Computed properties of KB3S5 (P1)

The starting structure is a calculated one from the Open Quantum Materials Database.

Structure relaxed by HSE06 in the program VASP. Also run on that structure: rSCAN (GPAW). Relaxed separately: r2SCAN (VASP) and the machine-learned potential PET-OMat-S.

Computing times, on virtual CPUs of a shared Intel Xeon server
Method | k-points | One run
HSE06 (VASP) | 3×3×3 | not given
r2SCAN (VASP) | 6×5×5 | not given
rSCAN (GPAW) | 6×5×5 | 3.8 min on 4 CPUs
r2SCAN-L (VASP) | 6×5×5 | not given
r2SCAN50 (VASP) | 3×3×3 | not given
HSE06+BSE (VASP) | 5×5×4 | not given
PET-OMat-S | n/a | under 1 s on 1 CPU
One run is the wall time to compute the 9-atom cell from scratch, at fixed geometry with those k-points, plus any analysis of its bands, orbitals and charges, which differs between methods. Semilocal runs correct the energies, forces and stresses of HSE06 (VASP) for a coarse k-mesh, and a single run's time leaves them out. The time of a method with +BSE in its name includes its semilocal bands and screening, but not the run whose gap it borrows.

The formation energy's elemental references include the S8 molecule. The HSE06 k-mesh is coarse, which can put its gap about 0.05 eV off.

The crystal is triclinic (P1). Its primitive cell in fractional coordinates:
a, b, c = 5.466, 6.053, 6.39 Å; α, β, γ = 95.55°, 99.57°, 110.9°
B 0.1699 0.4882 0.6562
B 0.5295 0.8028 0.4362
B 0.5752 0.3318 0.4902
S 0.2317 0.2332 0.5643
S 0.398 0.7981 0.6805
S 0.5789 0.0621 0.3024
S 0.605 0.5681 0.3033
S 0.8563 0.4405 0.7507
K 0.0049 0.0104 0.0027

Band gap (eV): HSE06 gives 3.63, r2SCAN gives 2.93, rSCAN gives 2.88
Formation energy (eV/atom): HSE06 gives −0.701, r2SCAN gives −0.761, PET-OMat-S gives −0.640
Volume per atom (Å³): HSE06 gives 21.33, r2SCAN gives 20.80, PET-OMat-S gives 21.94
Bulk modulus (GPa): PET-OMat-S gives 21
Harmonic-mean electron mass (m_e): HSE06 gives 1.079, r2SCAN gives 1.060

In HSE06 the gap is nearly direct. r2SCAN50 typically makes a semiconductor's gap 2.2 eV too wide. The hybrid r2SCAN50 in the program VASP disagrees on the band gap, giving 6.27 eV. Excitons were added by the Bethe-Salpeter equation (HSE06+BSE, in VASP), on r2SCAN bands moved rigidly to the gap of HSE06. In tests, such excitons' binding energies lay 10 to 90% above those of published calculations. The ions are held still. In a polar crystal their screening weakens the real binding, at times severalfold if it is well under 1 eV. The equation's k-mesh and limited bands can put its refractive index 5% off, or 10% near the absorption edge. HSE06's gap is often 1 to 3 eV too narrow in a wide-gap crystal, and about 1 eV in a thin film, which puts the excitons too low by as much, and an index up to 15% too high. In HSE06+BSE, the lowest direct exciton's binding energy is 0.98 eV, the lowest bright exciton's energy is 2.91 eV and the mean refractive index at 589 nm is 2.32. The binding energy counts from the smallest direct gap, and that exciton is dark or weak.

At 0 K, PET-OMat-S finds no imaginary vibration in a supercell of 72 atoms.